Relaxed structures: NaGaTe2

Films of NaGaTe2 with (101) faces were cut to different thicknesses. Each has the bulk's composition, and bare surfaces. The in-plane lattice was held at the bulk's, and all atoms relaxed.

NaGaTe2 (I4/mcm), relaxed in PBEsol (GPAW):
{"group": "I4/mcm", "cell": {"a": 8.085, "c": 6.745}, "sites": [["Ga", "4b", 0, 0.5, 0.25], ["Na", "4a", 0, 0, 0.25], ["Te", "8h", 0.179, 0.321, 0.5]]}

The (101) surface of NaGaTe2 (I4/mcm), 7.8 Å film, relaxed in PBEsol (GPAW):
12
Lattice="6.6377 -0.0003 0 -1.7127 6.413 0 0 0 18.9226" pbc="T T F"
Te 0.697 2.808 6.308
Na -0.933 6.071 6.805
Ga 2.951 2.379 7.219
Te 4.185 0.078 7.278
Te 4.201 3.771 9.033
Ga 5.083 1.301 9.461
Na 0.837 4.416 9.461
Te 1.059 1.086 9.889
Te 4.133 0.117 11.644
Ga 4.962 5.932 11.703
Na 2.894 3.132 12.117
Te -0.68 3.866 12.615

The (101) surface of NaGaTe2 (I4/mcm), 10.4 Å film, relaxed in PBEsol (GPAW):
16
Lattice="6.6377 -0.0003 0 -1.7127 6.413 0 0 0 21.5142" pbc="T T F"
Te 0.724 2.806 6.259
Na -0.984 6.076 6.787
Te 4.157 0.056 7.229
Ga 2.933 2.352 7.262
Te 4.196 3.746 9.064
Na 0.837 4.347 9.28
Ga 5.072 1.244 9.42
Te 1.025 1.001 9.876
Te 4.112 0.152 11.638
Ga -1.648 6.321 12.095
Na 2.588 3.218 12.234
Te -0.772 3.819 12.45
Te 0.981 1.096 14.286
Ga 0.491 5.213 14.253
Na 4.408 1.489 14.727
Te 2.7 4.759 15.255

The (101) surface of NaGaTe2 (I4/mcm), 13.0 Å film, relaxed in PBEsol (GPAW):
20
Lattice="6.6377 -0.0003 0 -1.7127 6.413 0 0 0 24.1058" pbc="T T F"
Te 0.735 2.826 6.236
Na -0.989 6.098 6.756
Te 4.161 0.063 7.243
Ga 2.927 2.356 7.271
Te 4.2 3.755 9.063
Na 0.828 4.4 9.276
Ga 5.075 1.253 9.436
Te 1.036 1.037 9.832
Te 4.133 0.14 11.653
Na 2.614 3.184 12.053
Ga -1.601 6.339 12.053
Te -0.719 3.867 12.453
Te 0.947 1.106 14.273
Ga 0.114 5.064 14.67
Na 4.249 1.772 14.83
Te 2.756 4.864 15.043
Ga 1.734 3.273 16.835
Te -0.8 3.873 16.863
Na 6.358 0.455 17.35
Te 2.753 1.277 17.87

The (101) surface of NaGaTe2 (I4/mcm), 15.5 Å film, relaxed in PBEsol (GPAW):
24
Lattice="6.6377 -0.0003 0 -1.7127 6.413 0 0 0 26.6974" pbc="T T F"
Te 0.721 2.808 6.244
Na -0.997 6.081 6.763
Te 4.154 0.051 7.248
Ga 2.92 2.345 7.269
Te 4.189 3.743 9.063
Na 0.816 4.385 9.27
Ga 5.069 1.243 9.441
Te 1.029 1.026 9.848
Te 4.128 0.127 11.656
Na 2.554 3.172 12.054
Ga -1.608 6.332 12.074
Te -0.755 3.845 12.407
Te 0.966 1.09 14.291
Na 4.296 1.763 14.643
Ga 0.107 5.016 14.623
Te 2.722 4.808 15.041
Te -0.818 3.909 16.849
Ga 1.781 3.691 17.257
Na 6.034 0.55 17.427
Te 2.66 1.192 17.634
Ga 3.93 2.589 19.429
Te 2.696 4.884 19.449
Na -0.504 5.267 19.934
Te -0.51 2.127 20.454
